Relaxed structures: Hf2Si

In Hf2Si, one Si atom in 8 was replaced by Mg or Au. All runs used one cell of 24 atoms, in which the atoms and the lattice relaxed.

Hf2Si (I4/mcm), relaxed in mBEEF (VASP):
{"group": "I4/mcm", "cell": {"a": 6.499, "c": 5.13}, "sites": [["Hf", "8h", 0.1563, 0.3437, 0.5], ["Si", "4a", 0, 0, 0.25]]}

Hf2Si (I4/mcm), relaxed in r2SCAN+D3(BJ)-ATM (our DFT code):
{"group": "I4/mcm", "cell": {"a": 6.539, "c": 5.154}, "sites": [["Hf", "8h", 0.1565, 0.3435, 0.5], ["Si", "4a", 0, 0, 0.25]]}

Mg substituting for Si in Hf2Si (I4/mcm), 1 in 8, relaxed in r2SCAN (our DFT code):
{"group": "I422", "cell": {"a": 9.332, "c": 10.421}, "sites": [["Hf", "16k", 0.0929, 0.2502, 0.3752], ["Hf", "16k", 0.0964, 0.2556, 0.8704], ["Mg", "2a", 0, 0, 0], ["Si", "2b", 0, 0, 0.5], ["Si", "4c", 0, 0.5, 0], ["Si", "4d", 0, 0.5, 0.25], ["Si", "4e", 0, 0, 0.2517]]}

Mg substituting for Si in Hf2Si (I4/mcm), 1 in 8, relaxed in PBEsol (our DFT code):
{"group": "I422", "cell": {"a": 9.258, "c": 10.375}, "sites": [["Hf", "16k", 0.0929, 0.2503, 0.3752], ["Hf", "16k", 0.0962, 0.2555, 0.8702], ["Mg", "2a", 0, 0, 0], ["Si", "2b", 0, 0, 0.5], ["Si", "4c", 0, 0.5, 0], ["Si", "4d", 0, 0.5, 0.25], ["Si", "4e", 0, 0, 0.2517]]}

Mg substituting for Si in Hf2Si (I4/mcm), 1 in 8, relaxed in mBEEF (VASP):
{"group": "I422", "cell": {"a": 9.248, "c": 10.342}, "sites": [["Hf", "16k", 0.0932, 0.2503, 0.3751], ["Hf", "16k", 0.0971, 0.256, 0.8697], ["Mg", "2a", 0, 0, 0], ["Si", "2b", 0, 0, 0.5], ["Si", "4c", 0, 0.5, 0], ["Si", "4d", 0, 0.5, 0.25], ["Si", "4e", 0, 0, 0.2515]]}

Mg substituting for Si in Hf2Si (I4/mcm), 1 in 8, relaxed in r2SCAN+D3(BJ)-ATM (our DFT code):
{"group": "I422", "cell": {"a": 9.302, "c": 10.393}, "sites": [["Hf", "16k", 0.0931, 0.2502, 0.3752], ["Hf", "16k", 0.0964, 0.2555, 0.8705], ["Mg", "2a", 0, 0, 0], ["Si", "2b", 0, 0, 0.5], ["Si", "4c", 0, 0.5, 0], ["Si", "4d", 0, 0.5, 0.25], ["Si", "4e", 0, 0, 0.2517]]}

Mg substituting for Si in Hf2Si (I4/mcm), 1 in 8, relaxed in HSE06 (our DFT code):
{"group": "I422", "cell": {"a": 9.37, "c": 10.428}, "sites": [["Hf", "16k", 0.0931, 0.2501, 0.3748], ["Hf", "16k", 0.0969, 0.2556, 0.8703], ["Mg", "2a", 0, 0, 0], ["Si", "2b", 0, 0, 0.5], ["Si", "4c", 0, 0.5, 0], ["Si", "4d", 0, 0.5, 0.25], ["Si", "4e", 0, 0, 0.2517]]}

Mg substituting for Si in Hf2Si (I4/mcm), 1 in 8, relaxed in HSEsol (our DFT code):
{"group": "I422", "cell": {"a": 9.293, "c": 10.362}, "sites": [["Hf", "16k", 0.0933, 0.2502, 0.3748], ["Hf", "16k", 0.097, 0.2555, 0.8701], ["Mg", "2a", 0, 0, 0], ["Si", "2b", 0, 0, 0.5], ["Si", "4c", 0, 0.5, 0], ["Si", "4d", 0, 0.5, 0.25], ["Si", "4e", 0, 0, 0.2518]]}

Au substituting for Si in Hf2Si (I4/mcm), 1 in 8, relaxed in r2SCAN (our DFT code):
{"group": "I422", "cell": {"a": 9.316, "c": 10.411}, "sites": [["Au", "2a", 0, 0, 0], ["Hf", "16k", 0.0927, 0.2494, 0.3744], ["Hf", "16k", 0.0952, 0.2538, 0.8715], ["Si", "2b", 0, 0, 0.5], ["Si", "4c", 0, 0.5, 0], ["Si", "4d", 0, 0.5, 0.25], ["Si", "4e", 0, 0, 0.2504]]}

Au substituting for Si in Hf2Si (I4/mcm), 1 in 8, relaxed in PBEsol (our DFT code):
{"group": "I422", "cell": {"a": 9.242, "c": 10.364}, "sites": [["Au", "2a", 0, 0, 0], ["Hf", "16k", 0.0926, 0.2494, 0.3746], ["Hf", "16k", 0.095, 0.2536, 0.8716], ["Si", "2b", 0, 0, 0.5], ["Si", "4c", 0, 0.5, 0], ["Si", "4d", 0, 0.5, 0.25], ["Si", "4e", 0, 0, 0.2505]]}

Au substituting for Si in Hf2Si (I4/mcm), 1 in 8, relaxed in mBEEF (VASP):
{"group": "I422", "cell": {"a": 9.226, "c": 10.331}, "sites": [["Au", "2a", 0, 0, 0], ["Hf", "16k", 0.0928, 0.2492, 0.3742], ["Hf", "16k", 0.0956, 0.2533, 0.8716], ["Si", "2b", 0, 0, 0.5], ["Si", "4c", 0, 0.5, 0], ["Si", "4d", 0, 0.5, 0.25], ["Si", "4e", 0, 0, 0.2497]]}

Au substituting for Si in Hf2Si (I4/mcm), 1 in 8, relaxed in r2SCAN+D3(BJ)-ATM (our DFT code):
{"group": "I422", "cell": {"a": 9.286, "c": 10.385}, "sites": [["Au", "2a", 0, 0, 0], ["Hf", "16k", 0.0929, 0.2494, 0.3744], ["Hf", "16k", 0.0952, 0.2538, 0.8714], ["Si", "2b", 0, 0, 0.5], ["Si", "4c", 0, 0.5, 0], ["Si", "4d", 0, 0.5, 0.25], ["Si", "4e", 0, 0, 0.2505]]}

Au substituting for Si in Hf2Si (I4/mcm), 1 in 8, relaxed in HSE06 (our DFT code):
{"group": "I422", "cell": {"a": 9.358, "c": 10.411}, "sites": [["Au", "2a", 0, 0, 0], ["Hf", "16k", 0.0928, 0.2491, 0.374], ["Hf", "16k", 0.0959, 0.2538, 0.8716], ["Si", "2b", 0, 0, 0.5], ["Si", "4c", 0, 0.5, 0], ["Si", "4d", 0, 0.5, 0.25], ["Si", "4e", 0, 0, 0.2491]]}

Au substituting for Si in Hf2Si (I4/mcm), 1 in 8, relaxed in HSEsol (our DFT code):
{"group": "I422", "cell": {"a": 9.281, "c": 10.341}, "sites": [["Au", "2a", 0, 0, 0], ["Hf", "16k", 0.0929, 0.2491, 0.374], ["Hf", "16k", 0.0959, 0.2537, 0.8716], ["Si", "2b", 0, 0, 0.5], ["Si", "4c", 0, 0.5, 0], ["Si", "4d", 0, 0.5, 0.25], ["Si", "4e", 0, 0, 0.2492]]}
